Crystal record: BeCo2O4 (Fd-3m)

The starting structure is Materials Project mp-770957.

VASP relaxed the atoms and the lattice in PBE+U, with PBE PAW potentials (Be, O, Co), a 520 eV cutoff, Gaussian smearing of 0.05 eV, U = 3.32 eV on Co d and 5×5×5 k-points along the computed cell's own vectors. r2SCAN was run once at that geometry, with no U, from the same starting spins. The spins are collinear and spin–orbit coupling is left out, so no moment has an orbital part. An atom's moment is the part within a sphere round it, so the atoms' moments needn't add up to the cell's.

Computing times, on virtual CPUs of a shared Intel Xeon server
Method | k-points | Work | Runs | Total CPU time
PBE+U (VASP) | 5×5×5 | 1 cell of 14 atoms, relaxed | 18 | 5.5 h
r2SCAN (VASP) | 5×5×5 | 1 cell of 14 atoms, fixed geometry | 1 | 2.8 min
A total includes any relaxation, mostly from another method's geometry, and further runs for band edges, spin states, other properties or references, whose cells and meshes can differ.

The PBE+U formation energy is against the pure elements, each relaxed by the same method but with no U on Co. It includes the fitted corrections of Wang et al. (2021) that the Materials Project uses: −0.687 eV for each O and −1.638 eV for each Co. In a test on known compounds, such values lay typically 0.05 eV per atom from measured enthalpies, and over 0.18 in one case of ten. It doesn't show whether the crystal is stable against other compounds.

The crystal is cubic (Fd-3m). Its 14-atom cell in JSON:
{"lattice_angstrom": [[0.0, 3.8652, 3.8652], [3.8652, 0.0, 3.8652], [3.8652, 3.8652, 0.0]], "species": ["Be", "Be", "O", "O", "O", "O", "O", "O", "O", "O", "Co", "Co", "Co", "Co"], "fractional": [[0.5, 0.5, 0.5], [0.75, 0.75, 0.75], [0.3672, 0.8776, 0.8776], [0.3724, 0.8828, 0.3724], [0.3724, 0.3724, 0.8828], [0.8776, 0.3672, 0.8776], [0.8776, 0.8776, 0.8776], [0.8828, 0.3724, 0.3724], [0.3724, 0.3724, 0.3724], [0.8776, 0.8776, 0.3672], [0.125, 0.125, 0.625], [0.125, 0.125, 0.125], [0.125, 0.625, 0.125], [0.625, 0.125, 0.125]]}

Spin moments in μB, in the same order of atoms:
PBE+U: 0.00 0.00 0.00 0.00 0.00 0.00 0.00 0.00 0.00 0.00 0.00 0.00 0.00 0.00
r2SCAN: 0.00 0.00 0.00 0.00 0.00 0.00 0.00 0.00 0.00 0.00 0.00 0.00 0.00 0.00

Property | Method and value
Net spin moment of the 14-atom cell | PBE+U gives 0.00 μB, r2SCAN gives 0.00 μB
Formation energy | PBE+U gives −1.819 eV/atom
Volume | PBE+U gives 8.25 Å³ per atom

In PBE+U the state given has no atom with a moment of 0.1 μB or more, and a gap at the computed k-points. Its spins started with sizes of 0.6 μB on Co. The crystal was first relaxed from a start with parallel spins, and two other patterns of signs were then tried at that geometry. Both ended with much the same moments as the first. An order that wasn't tried may lie lower. The same was done from high starting moments on Co, which ended 158 meV per atom higher, with up to 3.0 μB on Co. The relaxation kept the symmetry of the atoms and their starting spins. Any distortions of under 0.02 Å were then averaged out.